Relaxed structures: Mo3FeN4

A uniaxial stress strained Mo3FeN4 along [010]. Positive strain is tensile. Indices refer to the conventional cell of the ordered crystal (P2/m). On the hexagonal axes of the simpler crystal in which Fe and Mo aren't told apart, [010] is of the type <11-20>. The atoms and the rest of the lattice relaxed, so that the only stress is the imposed one.

Mo3FeN4 (P2/m), -3% uniaxial strain along [010], spin-polarized, relaxed in PBE (VASP):
{"group": "P2/m", "cell": {"a": 4.998, "b": 2.759, "c": 5.618, "beta": 90.61}, "sites": [["Fe", "1a", 0, 0, 0], ["Mo", "1c", 0, 0, 0.5], ["Mo", "1e", 0.5, 0.5, 0], ["Mo", "1h", 0.5, 0.5, 0.5], ["N", "2m", 0.3264, 0, 0.2471], ["N", "2n", 0.1756, 0.5, 0.7518]]}

Mo3FeN4 (P2/m), -1.5% uniaxial strain along [010], spin-polarized, relaxed in PBE (VASP):
{"group": "P2/m", "cell": {"a": 4.968, "b": 2.802, "c": 5.604, "beta": 90.83}, "sites": [["Fe", "1a", 0, 0, 0], ["Mo", "1c", 0, 0, 0.5], ["Mo", "1e", 0.5, 0.5, 0], ["Mo", "1h", 0.5, 0.5, 0.5], ["N", "2m", 0.3289, 0, 0.2466], ["N", "2n", 0.1735, 0.5, 0.7513]]}

Mo3FeN4 (P2/m), +1.5% uniaxial strain along [010], spin-polarized, relaxed in PBE (VASP):
{"group": "P2/m", "cell": {"a": 4.919, "b": 2.887, "c": 5.571, "beta": 91.12}, "sites": [["Fe", "1a", 0, 0, 0], ["Mo", "1c", 0, 0, 0.5], ["Mo", "1e", 0.5, 0.5, 0], ["Mo", "1h", 0.5, 0.5, 0.5], ["N", "2m", 0.3338, 0, 0.246], ["N", "2n", 0.17, 0.5, 0.7504]]}

Mo3FeN4 (P2/m), +3% uniaxial strain along [010], spin-polarized, relaxed in PBE (VASP):
{"group": "P2/m", "cell": {"a": 4.898, "b": 2.93, "c": 5.552, "beta": 91.22}, "sites": [["Fe", "1a", 0, 0, 0], ["Mo", "1c", 0, 0, 0.5], ["Mo", "1e", 0.5, 0.5, 0], ["Mo", "1h", 0.5, 0.5, 0.5], ["N", "2m", 0.336, 0, 0.2458], ["N", "2n", 0.1682, 0.5, 0.75]]}

Mo3FeN4 (P2/m), +3% uniaxial strain along [010], other dimensions held, spin-polarized, relaxed in PBE (VASP):
{"group": "P2/m", "cell": {"a": 4.943, "b": 2.93, "c": 5.589, "beta": 90.99}, "sites": [["Fe", "1a", 0, 0, 0], ["Mo", "1c", 0, 0, 0.5], ["Mo", "1e", 0.5, 0.5, 0], ["Mo", "1h", 0.5, 0.5, 0.5], ["N", "2m", 0.3358, 0, 0.2466], ["N", "2n", 0.1699, 0.5, 0.749]]}
